InAl5P6 (P3m1)

InAl5P6 was built from InAl5N6 (P3m1; itself made from AlN by substitution) by replacing N by P.

How was it computed?
We optimised the atoms and lattice with plane-wave PBEsol in VASP, keeping the symmetry. We then ran G0W0@PBE (VASP) on the result. For comparison we relaxed it with the machine-learned potential MACE-MPA-0+D3(BJ).

Computing times, on virtual CPUs of a shared server
Method | k-points | One run
PBEsol (VASP) | 7×7×1 | not given
r2SCAN (VASP) | 7×7×1 | not given
HSE06@PBE (GPAW) | 4×4×1 | 75 s on 4 CPUs
G0W0@PBE (VASP) | 3×3×1 | not given
MACE-MPA-0+D3(BJ) | n/a | under 1 s on 1 CPU
One run is the wall time to compute the 12-atom cell from scratch, at fixed geometry with those k-points, plus any analysis of its bands, orbitals and charges, which differs between methods.

The G0W0@PBE k-mesh misses a band edge, which was reached by a step of 0.23 eV along the PBEsol bands. The formation energy's elemental references include orthorhombic P.

Where are the atoms?
The crystal is trigonal, P3m1 (No. 156), with a = 3.906 Å, c = 19.278 Å. Its sites are P 1c (2/3, 1/3, 0.2833), 1b (1/3, 2/3, 0.1210), 1c (2/3, 1/3, 0.6305), 1b (1/3, 2/3, 0.4675), 1c (2/3, 1/3, 0.9575), 1b (1/3, 2/3, 0.7940); Al 1c (2/3, 1/3, 0.1608), 1c (2/3, 1/3, 0.5071), 1b (1/3, 2/3, 0.6707), 1c (2/3, 1/3, 0.8342), 1b (1/3, 2/3, 0.9977); In 1b (1/3, 2/3, 0.3357).

What does the calculation predict?
Property | PBEsol | G0W0@PBE | MACE-MPA-0+D3(BJ)
Band gap (eV) | 1.27 | 2.12 | n/a
Formation energy (eV/atom) | −0.493 | n/a | −0.489
Volume per atom (Å³) | 21.23 | n/a | 21.08
Mean static permittivity | 11.0 | n/a | n/a
Bulk modulus (GPa) | 83 | n/a | 90

In PBEsol the gap is indirect; the valence edge is mainly P p; the conduction edge is mainly Al s and Al p.

What is known of its stability?
At 0 K, PBEsol finds no imaginary vibration at the zone centre.